Relaxed structures: AlB2N3

Hydrostatic pressure was applied to AlB2N3. The atoms and the lattice relaxed at each pressure.

AlB2N3 (C2/m), unstable to distortion according to a learned potential, relaxed in r2SCAN+rVV10 (VASP):
{"group": "C2/m", "cell": {"a": 13.572, "b": 2.652, "c": 8.355, "beta": 124.66}, "sites": [["Al", "4i", 0.0641, 0.5, 0.8779], ["B", "4i", 0.1066, 0, 0.471], ["B", "4i", 0.2397, 0, 0.2285], ["N", "4i", 0.0589, 0.5, 0.3733], ["N", "4i", 0.1352, 0, 0.0352], ["N", "4i", 0.2064, 0, 0.6739]]}

AlB2N3 (C2/m), unstable to distortion according to a learned potential, relaxed in LDA (SIESTA):
{"group": "C2/m", "cell": {"a": 12.857, "b": 2.644, "c": 8.055, "beta": 122.04}, "sites": [["Al", "4i", 0.0652, 0.5, 0.8796], ["B", "4i", 0.1045, 0, 0.4684], ["B", "4i", 0.2416, 0, 0.2312], ["N", "4i", 0.0579, 0.5, 0.3713], ["N", "4i", 0.1353, 0, 0.0388], ["N", "4i", 0.2041, 0, 0.6726]]}

AlB2N3 (C2/m), at 0.5 GPa, relaxed in r2SCAN+rVV10 (VASP):
{"group": "C2/m", "cell": {"a": 13.422, "b": 2.65, "c": 8.284, "beta": 124.09}, "sites": [["Al", "4i", 0.0641, 0.5, 0.8779], ["B", "4i", 0.1065, 0, 0.4709], ["B", "4i", 0.2397, 0, 0.2285], ["N", "4i", 0.059, 0.5, 0.3732], ["N", "4i", 0.135, 0, 0.0357], ["N", "4i", 0.2062, 0, 0.6741]]}

AlB2N3 (C2/m), at 0.5 GPa, relaxed in rev-vdW-DF2 (VASP):
{"group": "C2/m", "cell": {"a": 13.359, "b": 2.66, "c": 8.276, "beta": 123.66}, "sites": [["Al", "4i", 0.0644, 0.5, 0.8779], ["B", "4i", 0.1064, 0, 0.4706], ["B", "4i", 0.2402, 0, 0.2291], ["N", "4i", 0.0592, 0.5, 0.3735], ["N", "4i", 0.1356, 0, 0.0367], ["N", "4i", 0.2059, 0, 0.6737]]}

AlB2N3 (C2/m), at 0.5 GPa, relaxed in LDA (SIESTA):
{"group": "C2/m", "cell": {"a": 12.737, "b": 2.641, "c": 8.002, "beta": 121.56}, "sites": [["Al", "4i", 0.0644, 0.5, 0.8791], ["B", "4i", 0.1048, 0, 0.469], ["B", "4i", 0.2413, 0, 0.2305], ["N", "4i", 0.0585, 0.5, 0.3718], ["N", "4i", 0.1344, 0, 0.0388], ["N", "4i", 0.204, 0, 0.6735]]}

AlB2N3 (C2/m), at 1 GPa, relaxed in r2SCAN+rVV10 (VASP):
{"group": "C2/m", "cell": {"a": 13.289, "b": 2.648, "c": 8.223, "beta": 123.59}, "sites": [["Al", "4i", 0.064, 0.5, 0.8777], ["B", "4i", 0.1065, 0, 0.4709], ["B", "4i", 0.2397, 0, 0.2284], ["N", "4i", 0.0592, 0.5, 0.3732], ["N", "4i", 0.1347, 0, 0.036], ["N", "4i", 0.206, 0, 0.6743]]}

AlB2N3 (C2/m), at 1 GPa, relaxed in rev-vdW-DF2 (VASP):
{"group": "C2/m", "cell": {"a": 13.217, "b": 2.658, "c": 8.205, "beta": 123.08}, "sites": [["Al", "4i", 0.0641, 0.5, 0.8775], ["B", "4i", 0.1065, 0, 0.471], ["B", "4i", 0.2401, 0, 0.2287], ["N", "4i", 0.0596, 0.5, 0.3738], ["N", "4i", 0.1351, 0, 0.0368], ["N", "4i", 0.2057, 0, 0.6743]]}

AlB2N3 (C2/m), at 1 GPa, relaxed in LDA (SIESTA):
{"group": "C2/m", "cell": {"a": 12.635, "b": 2.639, "c": 7.953, "beta": 121.12}, "sites": [["Al", "4i", 0.0639, 0.5, 0.8788], ["B", "4i", 0.105, 0, 0.4694], ["B", "4i", 0.2412, 0, 0.23], ["N", "4i", 0.0589, 0.5, 0.3721], ["N", "4i", 0.1339, 0, 0.039], ["N", "4i", 0.2038, 0, 0.6742]]}

AlB2N3 (C2/m), at 1.5 GPa, relaxed in r2SCAN+rVV10 (VASP):
{"group": "C2/m", "cell": {"a": 13.171, "b": 2.645, "c": 8.168, "beta": 123.13}, "sites": [["Al", "4i", 0.0639, 0.5, 0.8775], ["B", "4i", 0.1065, 0, 0.471], ["B", "4i", 0.2397, 0, 0.2282], ["N", "4i", 0.0594, 0.5, 0.3733], ["N", "4i", 0.1345, 0, 0.0362], ["N", "4i", 0.2057, 0, 0.6746]]}

AlB2N3 (C2/m), at 1.5 GPa, relaxed in rev-vdW-DF2 (VASP):
{"group": "C2/m", "cell": {"a": 13.09, "b": 2.655, "c": 8.15, "beta": 122.61}, "sites": [["Al", "4i", 0.0643, 0.5, 0.8776], ["B", "4i", 0.1063, 0, 0.4707], ["B", "4i", 0.2403, 0, 0.2289], ["N", "4i", 0.0596, 0.5, 0.3735], ["N", "4i", 0.1351, 0, 0.0373], ["N", "4i", 0.2053, 0, 0.6742]]}

AlB2N3 (C2/m), at 1.5 GPa, relaxed in LDA (SIESTA):
{"group": "C2/m", "cell": {"a": 12.536, "b": 2.636, "c": 7.91, "beta": 120.72}, "sites": [["Al", "4i", 0.0634, 0.5, 0.8783], ["B", "4i", 0.1052, 0, 0.47], ["B", "4i", 0.2411, 0, 0.2294], ["N", "4i", 0.0594, 0.5, 0.3726], ["N", "4i", 0.1333, 0, 0.039], ["N", "4i", 0.2036, 0, 0.675]]}
